Pd3PtIn4 (Im-3m)

This crystal was modelled from PdIn (Pm-3m) by replacing 25% of the Pd by Pt in an ordered pattern.

r2SCAN: meta-GGA DFT (our DFT code), gave the structure
HSE06: hybrid DFT (our DFT code), relaxed for itself
PBEsol: plane-wave DFT (our DFT code), relaxed for itself

Computing times, on virtual CPUs of a shared AMD EPYC server
Method | k-points | One run
r2SCAN (our DFT code) | 8×8×8 | 36 s on 1 CPU
PBEsol (our DFT code) | 8×8×8 | 20 s on 1 CPU
r2SCAN-L (VASP) | 8×8×8 | not given
HSE06 (our DFT code) | 7×7×7 | 32 s on 8 CPUs
One run is the wall time to compute the 8-atom cell from scratch, at fixed geometry with those k-points, plus any analysis of its bands, orbitals and charges, which differs between methods.

r2SCAN: This metal's shear constants change too much with the k-mesh or smearing to give. HSE06 tends to make a metal's bands too wide and its moments too large, so a GGA is often nearer to measurement. The density of states is a broadened average over interpolated bands, and can be 20% or more from the value at the Fermi level itself.

Property | r2SCAN | HSE06 | PBEsol
Formation energy (eV/atom) | −0.551 | −0.688 | −0.499
Volume per atom (Å³) | 17.49 | 17.52 | 17.19
Bulk modulus (GPa) | 140 | 138 | 144
Density of states within 0.4 eV of E_F (states/eV per atom) | 0.31 | 0.30 | 0.35

It has no band gap in r2SCAN, and the states at the Fermi level are mainly In p and Pd d. It has none in HSE06 either.

At 0 K, PBEsol finds no imaginary vibration at the zone centre, though the machine-learned potential SevenNet-l3i5 finds almost no stiffness against one strain. Its r2SCAN energy of mixing from PdIn and PtIn in the Pm-3m structure is −6 meV/atom.

The crystal is cubic (Im-3m). Its primitive cell in JSON:
{"lattice_angstrom": [[3.2703, 3.2703, 3.2703], [-3.2703, 3.2703, -3.2703], [-3.2703, -3.2703, 3.2703]], "species": ["Pt", "Pd", "Pd", "Pd", "In", "In", "In", "In"], "fractional": [[0.0, 0.0, 0.0], [0.0, 0.5, 0.5], [0.5, 0.0, 0.5], [0.5, 0.5, 0.0], [0.5, 0.0, 0.0], [0.5, 0.5, 0.5], [0.0, 0.0, 0.5], [0.0, 0.5, 0.0]]}